Computed properties of Sr2NiMoSe6 (Fm-3m)

This crystal was built from Sr2NiMoO6 (Fm-3m) by replacing O by Se.

Method
We optimised the atoms and lattice with plane-wave PBEsol in Quantum ESPRESSO, keeping the symmetry. We then ran r2SCAN (VASP) and LDA (VASP) on the result.

Computing times, on virtual CPUs of a shared server
Method | k-points | One run
PBEsol (Quantum ESPRESSO) | 6×6×6 | 3.1 min on 8 CPUs
LDA (VASP) | 6×6×6 | not given
r2SCAN (VASP) | 6×6×6 | not given
One run is the wall time to compute the 10-atom cell from scratch, at fixed geometry with those k-points, plus any analysis of its bands, orbitals and charges, which differs between methods.

A machine-learned potential finds that this structure, once disturbed, distorts and gains at least 201 meV per atom. The density of states is a broadened average over interpolated bands, and can be 20% or more from the value at the Fermi level itself. Bulk Sr2NiMoSe6 was computed with parallel spins. At its relaxed geometry under PBEsol, one antiparallel start ends about 40 meV per magnetic atom higher, and no other order was tried.

Properties
Property | PBEsol | r2SCAN | LDA
Formation energy (eV/atom) | −0.705 | n/a | n/a
Spin moment per atom (μB) | 0.11 | 0.24 | 0.08
Volume per atom (Å³) | 23.13 | n/a | n/a
Density of states at E_F (states/eV per atom) | 0.81 | 0.48 | 0.89

It has no band gap in PBEsol, and the states at the Fermi level are mainly Se p and Mo d.

Structure
Cubic, Fm-3m (No. 225), with a = 9.744 Å
Se 24e (0, 0, 0.244)
Ni 4a (0, 0, 0)
Sr 8c (1/4, 1/4, 1/4)
Mo 4b (0, 0, 1/2)